Relaxed structures from a DFT study of Si on O's site in WO3 (P21/c)

They can include metastable forms and reference structures, such as a clean host or a free molecule. Learned potentials proposed many of the starting structures, and made any amorphous part.

A periodic cell (O47SiW16, charge +4), relaxed in HSE06:
64
Lattice="0 -10.3897 0 10.5708 0 0.0118 5.0934 -5.1948 7.7434" pbc="T T T"
O 3.78 -6.846 0.026
O 9.463 -6.84 0.094
O 4.079 -1.595 0.057
W 1.305 -9.187 1.511
O 2.441 -10.526 1.637
O 10.368 -10.152 1.648
O 5.124 -5.021 1.593
W 6.514 -9.243 1.673
O 7.744 -5.366 1.693
W 1.248 -4.043 1.667
O 7.741 -10.583 1.753
O 5.05 -10.29 1.786
O 2.437 -5.429 1.768
O 10.377 -5.138 1.843
W 6.651 -3.825 1.762
O 2.722 -2.774 2.049
O 8.064 -7.994 2.062
O 5.352 -7.661 2.063
W 4.089 -6.395 2.15
O 10.686 -2.425 2.053
W 3.901 -11.819 2.199
W 9.279 -11.703 2.182
W 9.079 -6.536 2.214
O 8.066 -2.78 2.211
O 5.423 -2.495 2.207
O 2.64 -8.089 2.631
O 10.889 -7.755 2.734
O 6.492 -9.262 3.821
O 6.511 -4.337 3.773
O 11.802 -4.064 3.848
O 3.802 -11.509 3.893
O 9.23 -11.406 3.879
Si 12.106 -7.964 3.895
O 9.029 -6.275 3.919
O 4.035 -6.082 3.851
O 12.767 -7.372 5.252
O 7.526 -12.837 5.459
W 6.367 -8.94 5.529
W 6.55 -4.067 5.499
O 4.945 -13.26 5.57
O 10.159 -13.18 5.616
O 4.844 -7.965 5.579
O 10.234 -8.048 5.616
W 11.69 -3.733 5.557
O 12.863 -12.751 5.729
O 7.569 -7.615 5.71
O 5.309 -10.6 5.926
O 13.25 -10.206 5.948
O 10.598 -5.399 5.939
O 10.583 -10.685 5.994
O 7.901 -10.245 5.974
W 11.715 -9.36 5.955
O 7.943 -5.05 5.992
O 13.224 -4.961 6.009
W 4.01 -11.828 6.08
W 8.862 -11.732 6.053
W 9.258 -6.581 6.078
W 14.333 -6.355 6.054
O 5.322 -5.377 6.084
O 6.473 -13.847 7.631
O 11.619 -14.11 7.712
O 6.321 -8.955 7.702
O 11.815 -8.636 7.734
O 14.209 -6.789 7.73

A periodic cell (O47SiW16, charge +3, net moment 1 μB), relaxed in HSE06:
64
Lattice="0 -10.3897 0 10.5708 0 0.0118 5.0934 -5.1948 7.7434" pbc="T T T"
O 3.772 -6.868 0.008
O 9.462 -6.823 0.068
O 4.096 -1.56 0.05
W 1.276 -9.188 1.503
O 2.461 -10.493 1.629
O 10.396 -10.211 1.612
O 5.137 -5.064 1.597
W 6.544 -9.147 1.663
O 7.789 -5.325 1.72
W 1.265 -3.939 1.656
O 7.776 -10.538 1.755
O 5.107 -10.31 1.83
O 2.483 -5.396 1.769
W 6.591 -3.827 1.781
O 10.441 -5.196 1.869
O 8.054 -7.957 2.019
O 5.333 -7.682 2.04
O 2.699 -2.735 2
O 10.633 -2.486 2.02
W 3.919 -11.739 2.198
W 9.2 -11.706 2.195
W 9.105 -6.469 2.207
W 4.029 -6.393 2.16
O 5.367 -2.52 2.229
O 8.003 -2.742 2.26
O 2.647 -8.099 2.642
O 10.895 -7.836 2.754
O 6.523 -9.24 3.827
O 6.491 -4.361 3.791
O 11.828 -4.054 3.844
O 3.771 -11.498 3.906
O 9.243 -11.4 3.895
Si 12.119 -8.007 3.91
O 9.047 -6.288 3.93
O 4.035 -6.097 3.868
O 12.765 -7.383 5.263
O 7.526 -12.852 5.44
W 6.376 -8.946 5.532
W 6.547 -4.077 5.516
O 4.942 -13.272 5.559
O 10.158 -13.193 5.599
O 10.232 -8.067 5.633
O 4.852 -7.968 5.574
W 11.696 -3.742 5.55
O 12.86 -12.749 5.732
O 7.578 -7.616 5.73
O 5.313 -10.607 5.894
O 10.613 -5.407 5.914
W 8.865 -11.746 6.04
O 10.587 -10.703 6.015
O 7.904 -10.258 5.969
O 13.251 -10.201 5.971
W 11.712 -9.366 5.986
O 7.949 -5.052 6.002
O 13.234 -4.961 6.004
W 4.008 -11.83 6.056
W 9.263 -6.584 6.067
W 14.331 -6.368 6.052
O 5.324 -5.389 6.106
O 6.451 -13.834 7.618
O 11.609 -14.117 7.686
O 6.314 -8.97 7.676
O 11.8 -8.631 7.748
O 14.18 -6.812 7.719

A periodic cell (O47SiW16, charge +2), relaxed in HSE06:
64
Lattice="0 -10.3897 0 10.5708 0 0.0118 5.0934 -5.1948 7.7434" pbc="T T T"
O 4.059 -1.553 0.036
O 9.236 -1.612 0.081
O 6.665 -3.569 0.183
W 1.194 -9.511 1.307
O 2.413 -10.74 1.488
O 10.209 -10.262 1.484
W 6.398 -9.136 1.671
O 5.062 -5.067 1.739
W 1.135 -3.898 1.669
O 7.65 -10.63 1.827
O 5.008 -10.266 1.764
O 2.434 -5.445 1.779
O 7.758 -5.432 1.766
O 10.371 -5.112 1.794
O 8.082 -8.042 2.008
O 5.378 -7.634 2.032
O 2.808 -2.889 2.043
W 6.551 -4.136 2.078
O 10.713 -2.427 2.054
W 9.034 -11.761 2.206
W 9.214 -6.672 2.179
W 3.809 -6.513 2.214
W 3.962 -1.515 2.178
O 10.835 -7.722 2.328
O 8.074 -2.862 2.341
O 5.478 -2.468 2.28
O 2.707 -8.067 2.457
Si 11.935 -8.515 3.429
O 3.704 -11.431 3.834
O 6.519 -9.274 3.803
O 11.841 -4.135 3.816
O 9.323 -11.336 3.865
O 9.104 -6.357 3.876
O 3.938 -6.196 3.909
O 6.494 -4.34 3.897
O 4.94 -13.074 5.435
O 7.683 -12.74 5.367
W 6.537 -9.186 5.542
O 10.287 -13.147 5.627
O 4.981 -7.902 5.638
W 11.823 -4.011 5.55
W 6.45 -13.965 5.679
O 12.881 -12.787 5.689
O 10.213 -7.974 5.681
O 7.595 -7.599 5.695
O 5.255 -10.523 5.844
O 12.868 -7.465 5.795
O 7.955 -10.243 5.898
O 10.582 -5.382 5.862
W 9.308 -11.686 6.047
W 14.247 -11.583 6.031
O 13.186 -10.129 6.004
O 13.282 -4.997 5.954
O 10.645 -10.496 6.107
W 11.726 -8.79 6.117
W 4.034 -6.457 6.125
W 8.976 -6.397 6.078
O 7.939 -4.957 6.071
O 5.353 -5.242 6.214
O 6.503 -13.631 7.529
O 11.637 -14.155 7.692
O 9.004 -11.99 7.739
O 14.43 -11.918 7.747
O 6.36 -8.946 7.684

A periodic cell (O47SiW16, charge +3, net moment 1 μB), relaxed in HSE06:
64
Lattice="0 -10.3897 0 10.5708 0 0.0118 5.0934 -5.1948 7.7434" pbc="T T T"
O 3.806 -6.824 0.04
O 6.697 -3.447 0.091
O 9.276 -1.593 0.124
W 1.369 -9.002 1.54
O 5.003 -5.041 1.638
O 2.523 -10.438 1.66
O 5.144 -10.224 1.744
W 6.506 -8.893 1.682
O 2.396 -5.318 1.749
O 7.712 -5.317 1.72
W 1.308 -3.809 1.678
O 7.736 -10.506 1.785
O 10.345 -4.94 1.792
O 10.552 -10.229 2.001
W 6.442 -4.046 1.956
W 8.962 -1.344 2.001
O 8.001 -7.871 2.094
O 5.299 -7.584 2.076
O 10.692 -7.643 2.069
O 2.764 -2.698 2.079
W 3.999 -11.632 2.161
W 3.782 -6.457 2.239
W 9.282 -6.442 2.173
O 5.424 -2.47 2.173
O 2.648 -7.939 2.345
O 8.028 -2.782 2.296
O 10.822 -2.227 2.326
Si 11.12 -11.217 3.407
O 9.427 -11.336 3.843
O 6.483 -9.286 3.805
O 6.43 -4.329 3.819
O 3.894 -11.392 3.875
O 9.196 -6.232 3.89
O 3.896 -6.139 3.945
O 11.823 -4.15 3.853
O 7.696 -12.873 5.393
W 6.467 -8.991 5.511
O 10.307 -8.031 5.55
O 5.036 -13.147 5.56
O 10.277 -13.124 5.616
O 12.984 -12.881 5.604
O 4.958 -7.925 5.606
O 7.675 -7.669 5.598
O 12.943 -7.677 5.611
W 6.527 -3.794 5.555
W 11.752 -3.812 5.55
O 13.129 -10.275 5.941
W 14.43 -11.614 6.044
O 5.272 -10.508 5.98
O 7.864 -10.308 5.951
W 9.168 -6.439 6.045
O 10.612 -5.364 5.994
O 7.923 -5.077 5.979
W 9.119 -11.603 6.117
W 11.789 -8.938 6.1
W 14.468 -6.386 6.07
O 5.319 -5.33 6.118
O 13.208 -5.11 6.058
O 10.556 -10.524 6.214
O 6.493 -13.872 7.59
O 11.69 -13.988 7.699
O 6.364 -8.77 7.71
O 9.14 -6.768 7.747
O 14.378 -11.899 7.752

A periodic cell (O47SiW16, charge +4), relaxed in HSE06:
64
Lattice="0 -10.3897 0 10.5708 0 0.0118 5.0934 -5.1948 7.7434" pbc="T T T"
O 6.467 -3.455 0.032
O 9.451 -6.903 0.085
O 3.818 -6.848 0.101
O 9.206 -1.585 0.1
O 10.814 -10.497 1.434
W 1.346 -9.112 1.47
O 8.073 -10.183 1.63
W 6.58 -9.189 1.633
O 2.818 -10.126 1.715
O 5.388 -5.309 1.691
O 8.075 -4.96 1.662
W 1.329 -4.025 1.69
O 5.381 -10.532 1.78
O 10.722 -5.424 1.825
O 2.828 -5.013 1.764
W 6.418 -3.9 1.792
W 9.256 -11.73 2.032
O 7.772 -7.628 2.028
O 2.473 -2.41 2.049
W 9.058 -6.379 2.149
W 3.857 -11.681 2.217
O 5.122 -7.882 2.157
O 5.144 -2.699 2.247
O 10.468 -2.635 2.207
O 2.377 -7.628 2.253
W 3.875 -6.616 2.27
O 7.835 -2.358 2.297
O 10.487 -8.304 2.67
O 9.566 -10.667 3.721
O 6.546 -9.299 3.828
O 6.618 -4.288 3.784
O 11.861 -4.101 3.844
O 3.855 -11.447 3.924
O 9.07 -6.202 3.87
Si 10.341 -9.225 4.05
O 3.946 -6.223 3.969
O 10.016 -8.2 5.333
O 7.708 -12.846 5.408
O 5.017 -13.286 5.506
O 10.229 -13.108 5.528
W 6.409 -8.999 5.535
W 6.668 -3.887 5.493
W 11.706 -3.782 5.546
O 4.883 -8.018 5.634
O 12.873 -7.685 5.555
O 12.945 -12.867 5.706
O 7.554 -7.626 5.676
O 10.609 -5.453 5.899
O 5.329 -10.645 5.979
O 7.912 -10.288 5.989
O 13.277 -10.341 5.992
W 12.007 -9.147 5.968
W 9.176 -6.524 6.041
O 7.964 -5.087 6.045
O 13.203 -5.09 6.026
W 4.035 -11.868 6.079
W 14.452 -6.359 6.077
O 5.347 -5.378 6.076
W 9.12 -11.598 6.195
O 10.599 -10.59 6.287
O 6.464 -13.795 7.565
O 11.54 -14.066 7.669
O 6.317 -8.919 7.732
O 9.18 -6.828 7.741

A periodic cell (O47SiW16, charge +4), relaxed in DD-RSH-CAM:
64
Lattice="0 -10.3897 0 10.5708 0 0.0118 5.0934 -5.1948 7.7434" pbc="T T T"
O 3.759 -6.784 0.021
O 4.083 -1.536 0.046
O 9.453 -6.773 0.076
W 1.321 -9.187 1.523
O 2.483 -10.497 1.638
O 5.17 -5.066 1.614
O 10.414 -10.187 1.679
W 6.529 -9.252 1.68
O 7.769 -5.329 1.741
W 1.258 -4.065 1.675
O 7.784 -10.552 1.807
O 5.109 -10.338 1.828
O 2.469 -5.409 1.833
W 6.649 -3.791 1.764
O 10.419 -5.184 1.891
O 8.055 -7.963 2.018
O 5.312 -7.713 2.007
O 2.682 -2.739 2.008
O 10.635 -2.474 1.99
W 4.118 -6.4 2.141
W 3.882 -11.815 2.18
W 9.3 -11.697 2.177
W 9.056 -6.512 2.218
O 8.022 -2.737 2.188
O 5.372 -2.542 2.169
O 2.615 -8.098 2.632
O 10.891 -7.793 2.748
O 6.491 -9.19 3.828
O 4.08 -6.139 3.839
O 6.497 -4.296 3.787
O 3.788 -11.549 3.866
O 9.267 -11.475 3.866
Si 12.1 -7.96 3.898
O 9.011 -6.32 3.921
O 11.781 -3.99 3.857
O 12.792 -7.397 5.237
O 7.557 -12.876 5.492
W 6.375 -8.935 5.533
W 6.532 -4.069 5.5
W 11.698 -14.111 5.564
O 4.972 -13.22 5.604
O 4.88 -7.939 5.63
O 10.193 -13.149 5.686
O 10.26 -8.007 5.656
O 12.885 -12.774 5.757
O 7.589 -7.65 5.757
O 5.268 -10.567 5.884
O 7.878 -10.282 5.908
O 13.212 -10.223 5.915
O 10.56 -5.367 5.9
O 13.199 -4.984 5.942
O 10.544 -10.649 5.951
W 11.698 -9.365 5.954
W 14.323 -6.355 6.038
O 7.894 -5.08 5.976
W 4.008 -11.809 6.077
W 8.857 -11.739 6.052
W 9.258 -6.563 6.076
O 5.278 -5.34 6.069
O 11.641 -14.182 7.724
O 6.467 -13.858 7.654
O 6.34 -9.044 7.717
O 11.819 -8.664 7.744
O 14.178 -6.739 7.706

A periodic cell (O47SiW16, charge +3, net moment 1 μB), relaxed in DD-RSH-CAM:
64
Lattice="0 -10.3897 0 10.5708 0 0.0118 5.0934 -5.1948 7.7434" pbc="T T T"
O 3.802 -6.753 0.021
O 6.702 -3.49 0.126
O 9.261 -1.525 0.123
W 1.368 -9.013 1.544
O 2.571 -10.39 1.71
W 6.502 -8.896 1.67
O 5.055 -5.099 1.679
W 1.319 -3.823 1.666
O 7.783 -10.448 1.83
O 5.191 -10.273 1.811
O 2.441 -5.281 1.794
O 7.753 -5.266 1.786
O 10.391 -4.993 1.843
W 8.95 -11.717 2.001
O 10.627 -10.278 2.05
O 7.952 -7.823 2.018
O 10.636 -7.701 2.012
O 5.248 -7.642 2.011
W 6.435 -4.05 1.996
O 2.72 -2.652 2.011
O 5.366 -2.519 2.133
W 3.998 -11.631 2.165
W 3.788 -6.469 2.243
W 9.285 -6.45 2.168
O 2.595 -7.894 2.312
O 7.97 -2.721 2.264
O 10.772 -2.281 2.255
Si 11.146 -11.37 3.379
O 9.446 -11.399 3.816
O 6.485 -9.19 3.805
O 6.41 -4.266 3.839
O 3.883 -11.463 3.873
O 9.195 -6.32 3.877
O 3.911 -6.207 3.94
O 11.833 -4.059 3.854
O 7.745 -12.918 5.436
W 6.477 -8.981 5.508
O 5.091 -13.08 5.613
O 10.363 -7.976 5.607
W 6.52 -3.768 5.58
W 11.761 -3.796 5.551
O 10.331 -13.064 5.653
O 13.042 -12.933 5.683
O 5.015 -7.869 5.655
O 7.727 -7.722 5.661
O 12.99 -7.733 5.672
O 5.214 -10.449 5.912
O 7.821 -10.357 5.875
O 13.067 -10.312 5.903
O 10.56 -5.308 5.926
O 7.871 -5.123 5.933
W 14.41 -11.58 6.04
W 9.158 -6.414 6.04
O 13.161 -5.163 5.996
W 9.121 -11.584 6.102
W 11.788 -8.931 6.15
W 14.463 -6.376 6.071
O 5.258 -5.273 6.092
O 10.51 -10.464 6.169
O 6.51 -13.946 7.593
O 11.67 -14.068 7.697
O 14.385 -11.805 7.742
O 6.36 -8.856 7.706
O 9.154 -6.68 7.738

A periodic cell (O47SiW16, charge +2), relaxed in DD-RSH-CAM:
64
Lattice="0 -10.3897 0 10.5708 0 0.0118 5.0934 -5.1948 7.7434" pbc="T T T"
O 4.061 -1.487 0.033
O 9.226 -1.54 0.079
O 6.662 -3.63 0.177
W 1.22 -9.515 1.318
O 2.471 -10.687 1.529
O 10.271 -10.308 1.528
W 6.402 -9.147 1.674
W 1.134 -3.91 1.667
O 5.061 -10.309 1.817
O 2.482 -5.4 1.832
O 7.803 -5.381 1.811
O 10.417 -5.155 1.842
O 5.111 -5.112 1.77
O 7.704 -10.575 1.88
O 8.051 -7.993 1.958
O 5.336 -7.678 1.986
O 2.77 -2.849 1.994
O 10.674 -2.473 2.008
W 6.556 -4.127 2.085
W 9.041 -11.757 2.203
W 9.203 -6.665 2.179
W 3.823 -6.511 2.212
O 5.439 -2.509 2.227
W 3.956 -1.521 2.169
O 10.798 -7.749 2.285
O 8.03 -2.814 2.291
O 2.653 -8.019 2.403
Si 11.912 -8.428 3.406
O 3.71 -11.503 3.825
O 6.516 -9.204 3.815
O 11.828 -4.066 3.827
O 9.333 -11.406 3.862
O 9.1 -6.425 3.873
O 3.952 -6.264 3.904
O 6.492 -4.285 3.892
O 7.721 -12.785 5.401
O 4.986 -13.026 5.466
W 6.532 -9.182 5.54
W 11.814 -4.006 5.548
W 6.453 -13.969 5.692
O 10.325 -13.106 5.693
O 12.929 -12.842 5.735
O 5.027 -7.861 5.7
O 10.261 -7.919 5.742
O 7.637 -7.65 5.743
O 5.206 -10.476 5.804
O 12.923 -7.539 5.838
O 10.532 -5.336 5.818
O 7.903 -10.288 5.852
O 13.129 -10.185 5.937
O 13.226 -5.057 5.896
W 14.248 -11.58 6.028
O 7.89 -5.005 6.033
W 9.3 -11.681 6.05
O 10.588 -10.453 6.066
W 11.732 -8.807 6.134
W 8.973 -6.393 6.083
W 14.601 -6.448 6.142
O 5.297 -5.198 6.173
O 6.507 -13.675 7.524
O 11.637 -14.229 7.707
O 8.992 -11.93 7.734
O 14.427 -11.851 7.735
O 6.356 -9.018 7.696

A periodic cell (O47SiW16, charge +3, net moment 1 μB), relaxed in DD-RSH-CAM:
64
Lattice="0 -10.3897 0 10.5708 0 0.0118 5.0934 -5.1948 7.7434" pbc="T T T"
O 3.747 -6.802 0.008
O 4.105 -1.503 0.036
O 9.463 -6.759 0.056
W 1.29 -9.204 1.519
O 10.446 -10.255 1.648
O 5.182 -5.107 1.613
O 2.506 -10.465 1.651
W 6.548 -9.157 1.671
W 1.267 -3.946 1.661
O 7.822 -10.492 1.817
O 2.52 -5.361 1.835
O 7.83 -5.281 1.761
W 6.591 -3.822 1.766
O 5.157 -10.352 1.875
O 10.481 -5.239 1.913
O 8.032 -7.912 1.975
O 5.295 -7.72 1.986
O 2.662 -2.702 1.955
O 10.591 -2.533 1.967
W 3.92 -11.751 2.188
W 9.202 -11.717 2.195
W 9.102 -6.459 2.215
W 4.045 -6.396 2.16
O 7.961 -2.698 2.224
O 5.325 -2.564 2.172
O 2.624 -8.081 2.641
O 10.893 -7.874 2.772
O 6.51 -9.162 3.837
O 6.474 -4.309 3.792
O 3.773 -11.559 3.886
O 9.266 -11.473 3.886
Si 12.119 -7.998 3.904
O 9.032 -6.332 3.926
O 4.077 -6.15 3.858
O 11.8 -3.976 3.854
O 12.793 -7.41 5.244
O 7.563 -12.896 5.48
W 6.379 -8.939 5.538
W 6.533 -4.074 5.508
O 4.978 -13.226 5.596
O 4.883 -7.937 5.634
W 11.7 -3.733 5.557
O 10.197 -13.152 5.675
O 10.266 -8.019 5.66
O 12.89 -12.782 5.774
O 7.607 -7.661 5.779
O 5.266 -10.565 5.855
O 7.864 -10.297 5.905
O 13.207 -10.234 5.923
O 10.569 -5.368 5.873
O 13.199 -4.991 5.938
W 8.858 -11.746 6.046
O 10.536 -10.655 5.987
W 11.699 -9.37 5.971
W 14.323 -6.362 6.041
O 7.896 -5.096 5.967
W 4.005 -11.813 6.057
W 9.261 -6.568 6.064
O 5.278 -5.346 6.081
O 6.451 -13.875 7.64
O 11.627 -14.193 7.703
O 6.328 -9.047 7.691
O 11.81 -8.675 7.744
O 14.152 -6.757 7.703

A periodic cell (O47SiW16, charge +4), relaxed in DD-RSH-CAM:
64
Lattice="0 -10.3897 0 10.5708 0 0.0118 5.0934 -5.1948 7.7434" pbc="T T T"
O 1.229 -3.798 0.01
O 6.459 -3.486 0.049
O 3.808 -6.792 0.113
O 9.495 -6.847 0.086
O 9.194 -1.546 0.089
O 10.788 -10.467 1.371
W 1.343 -9.127 1.453
W 6.567 -9.186 1.641
O 2.773 -10.171 1.737
O 8.026 -10.21 1.678
O 5.334 -5.237 1.741
O 8.025 -4.977 1.675
W 1.315 -4.026 1.707
O 5.333 -10.475 1.836
O 2.777 -5.042 1.828
W 6.399 -3.873 1.803
O 10.68 -5.386 1.886
W 9.265 -11.716 2.001
O 7.815 -7.653 1.959
O 2.525 -2.447 1.992
O 5.168 -7.821 2.107
W 9.029 -6.36 2.128
W 3.846 -11.68 2.222
O 2.431 -7.668 2.213
O 5.194 -2.629 2.24
O 10.506 -2.587 2.163
W 3.875 -6.615 2.268
O 7.888 -2.379 2.271
O 10.57 -8.334 2.69
O 9.613 -10.659 3.688
O 6.534 -9.23 3.84
O 9.027 -6.257 3.839
O 6.609 -4.24 3.79
O 3.806 -11.499 3.916
O 11.853 -4.019 3.857
O 3.945 -6.283 3.968
Si 10.361 -9.233 4.06
O 10.031 -8.187 5.312
O 7.749 -12.893 5.447
O 5.051 -13.251 5.531
W 6.411 -8.996 5.543
W 6.679 -3.894 5.497
O 10.266 -13.081 5.586
O 12.9 -7.737 5.592
W 11.712 -3.777 5.558
O 4.915 -7.992 5.681
O 7.583 -7.673 5.734
O 12.981 -12.918 5.773
O 10.572 -5.428 5.834
O 5.289 -10.618 5.927
O 7.884 -10.331 5.941
O 13.237 -10.396 5.988
W 12.013 -9.174 5.991
W 9.187 -6.531 6.018
O 7.921 -5.136 6.009
O 13.173 -5.138 5.977
W 4.047 -11.868 6.085
W 14.45 -6.358 6.063
O 5.306 -5.342 6.06
W 9.113 -11.593 6.208
O 10.557 -10.56 6.287
O 6.484 -13.795 7.564
O 11.544 -14.138 7.679
O 9.232 -6.784 7.711
